Relaxed structures: WMo3

One point defect at a time was put into WMo3: W vacancy; N interstitial. The perfect cell has 32 atoms. Its lattice was held, and the atoms relaxed.

A neutral W vacancy in WMo3 (P2/m), 32-atom cell, relaxed in r2SCAN:
{"group": "C2/m", "cell": {"a": 13.761, "b": 8.911, "c": 8.207, "beta": 92.67}, "sites": [["Mo", "4i", 0.0619, 0, 0.3717], ["Mo", "4i", 0.0622, 0.5, 0.3734], ["Mo", "4i", 0.1873, 0, 0.1246], ["Mo", "4i", 0.1886, 0.5, 0.1242], ["Mo", "8j", 0.0301, 0.249, 0.1868], ["Mo", "8j", 0.0945, 0.25, 0.5633], ["Mo", "8j", 0.154, 0.2476, 0.9391], ["Mo", "8j", 0.2182, 0.2498, 0.3122], ["W", "2b", 0, 0.5, 0], ["W", "4i", 0.1238, 0, 0.7506], ["W", "4i", 0.1267, 0.5, 0.7499], ["W", "4i", 0.2497, 0, 0.5029]]}

A neutral W vacancy in WMo3 (P2/m), 32-atom cell, relaxed in PBEsol:
{"group": "C2/m", "cell": {"a": 13.671, "b": 8.862, "c": 8.154, "beta": 92.61}, "sites": [["Mo", "4i", 0.0619, 0, 0.3719], ["Mo", "4i", 0.0622, 0.5, 0.3733], ["Mo", "4i", 0.1867, 0, 0.1246], ["Mo", "4i", 0.1887, 0.5, 0.124], ["Mo", "8j", 0.0302, 0.2489, 0.1867], ["Mo", "8j", 0.0943, 0.2499, 0.5634], ["Mo", "8j", 0.1542, 0.2477, 0.9391], ["Mo", "8j", 0.2181, 0.2496, 0.312], ["W", "2b", 0, 0.5, 0], ["W", "4i", 0.1236, 0, 0.7514], ["W", "4i", 0.1267, 0.5, 0.7501], ["W", "4i", 0.2496, 0, 0.5029]]}

A neutral N interstitial in WMo3 (P2/m), 32-atom cell, relaxed in r2SCAN:
33
Lattice="-4.5754 -4.4556 -5.1385 4.5754 -4.4556 5.1385 -6.3765 0 5.166" pbc="T T T"
Mo -6.388 -4.451 -2.556
Mo -3.624 -4.495 -2.592
Mo -1.823 -6.708 -1.29
Mo -1.774 -2.223 -1.293
Mo -4.348 -2.456 -1.147
W -5.489 -4.485 0.03
W -2.712 -4.525 -0.011
W -8.213 -4.434 0.018
Mo -6.401 -6.694 1.3
Mo -3.679 -6.689 1.281
Mo -0.897 -6.669 1.327
Mo -6.379 -2.229 1.309
Mo -3.686 -2.151 1.301
Mo -0.899 -2.193 1.264
Mo -2.026 -4.206 2.45
Mo -7.298 -4.467 2.59
Mo -4.602 -4.454 2.592
Mo 0.893 -4.477 2.575
N -0.903 -5.559 3.23
Mo -5.468 -6.68 3.887
Mo -2.697 -6.656 3.86
Mo -5.458 -2.206 3.874
Mo -2.756 -2.178 3.89
Mo 0.006 -2.222 3.853
W -0.912 -4.462 5.103
W -6.367 -8.888 5.16
W -6.385 -4.447 5.153
W -3.66 -4.44 5.164
W 1.861 -4.44 5.151
Mo -4.529 -6.69 6.434
Mo -4.556 -2.237 6.442
Mo -2.713 -4.448 7.712
Mo 0.016 -4.425 7.724

A neutral N interstitial in WMo3 (P2/m), 32-atom cell, relaxed in PBEsol:
33
Lattice="-4.543 -4.4308 -5.1072 4.543 -4.4308 5.1072 -6.3331 0 5.136" pbc="T T T"
Mo -3.599 -4.472 -2.58
Mo -6.34 -4.427 -2.538
Mo -1.812 -6.674 -1.287
Mo -1.757 -2.21 -1.286
Mo -4.315 -2.447 -1.138
W -5.453 -4.462 0.035
W -2.696 -4.502 -0.016
W -8.158 -4.41 0.018
Mo -6.356 -6.659 1.295
Mo -3.655 -6.652 1.275
Mo -0.893 -6.626 1.326
Mo -6.334 -2.219 1.303
Mo -0.889 -2.178 1.253
Mo -3.658 -2.136 1.302
Mo -2.014 -4.175 2.436
Mo 0.88 -4.457 2.561
Mo -7.249 -4.443 2.576
Mo -4.575 -4.43 2.578
N -0.899 -5.533 3.203
Mo -2.674 -6.614 3.834
Mo 0.003 -2.21 3.827
Mo -5.434 -6.643 3.865
Mo -5.42 -2.193 3.851
Mo -2.739 -2.163 3.87
W -6.325 -8.838 5.129
W -6.343 -4.42 5.123
W -3.637 -4.414 5.133
W -0.904 -4.441 5.069
W 1.848 -4.415 5.119
Mo -4.495 -6.653 6.397
Mo -4.523 -2.223 6.406
Mo -2.693 -4.423 7.665
Mo 0.016 -4.397 7.68
